Relaxed structures: RuCoCu2Al5

Films of RuCoCu2Al5 with (010) faces were cut to different thicknesses. Each has the bulk's composition, and bare surfaces. Indices refer to the conventional cell of the ordered crystal (Imm2). The in-plane lattice was held at the bulk's, and all atoms relaxed.

The (010) surface of RuCoCu2Al5 (Imm2), 6.2 Å film, spin-polarized, relaxed in PBEsol (VASP):
9
Lattice="5.6323 0 0 0 4.0112 0 0 0 17.2217" pbc="T T F"
Cu 4.707 0 6.417
Al 0.527 2.006 6.46
Al 3.55 2.006 7.147
Al 0.137 0 8.611
Co 3.182 0 8.611
Ru 1.642 2.006 8.611
Al 3.55 2.006 10.074
Cu 4.707 0 10.805
Al 0.527 2.006 10.762

The (010) surface of RuCoCu2Al5 (Imm2), 12.3 Å film, spin-polarized, relaxed in PBEsol (VASP):
18
Lattice="5.6323 0 0 0 4.0112 0 0 0 23.3794" pbc="T T F"
Al 0.593 2.006 6.319
Cu 4.667 0 6.519
Al 4.161 2.006 7.932
Ru 1.684 2.006 8.511
Al 0.313 0 8.633
Co 3.161 0 8.737
Al 0.338 2.006 10.613
Al 3.088 2.006 10.595
Cu 4.525 0 10.724
Cu 1.709 2.006 12.656
Al 0.272 0 12.784
Al 3.155 0 12.767
Co 0.345 2.006 14.643
Al 3.129 2.006 14.747
Ru 4.5 0 14.868
Al 1.345 0 15.448
Cu 1.851 2.006 16.86
Al 3.409 0 17.061

The (010) surface of RuCoCu2Al5 (Imm2), 18.5 Å film, spin-polarized, relaxed in PBEsol (VASP):
27
Lattice="5.6323 0 0 0 4.0112 0 0 0 29.5371" pbc="T T F"
Al 0.621 2.006 6.325
Cu 4.697 0 6.555
Al 4.231 2.006 7.994
Ru 1.73 2.006 8.518
Al 0.366 0 8.655
Co 3.165 0 8.707
Al 0.38 2.006 10.634
Al 3.105 2.006 10.624
Cu 4.536 0 10.699
Al 0.39 0 12.677
Cu 1.763 2.006 12.726
Al 3.222 0 12.802
Ru 4.764 0 14.769
Co 0.399 2.006 14.769
Al 3.195 2.006 14.769
Al 3.222 0 16.735
Cu 1.763 2.006 16.811
Al 0.39 0 16.86
Cu 4.536 0 18.838
Al 0.38 2.006 18.903
Al 3.105 2.006 18.913
Co 3.165 0 20.831
Al 0.366 0 20.882
Ru 1.73 2.006 21.019
Al 4.231 2.006 21.544
Cu 4.697 0 22.982
Al 0.621 2.006 23.213
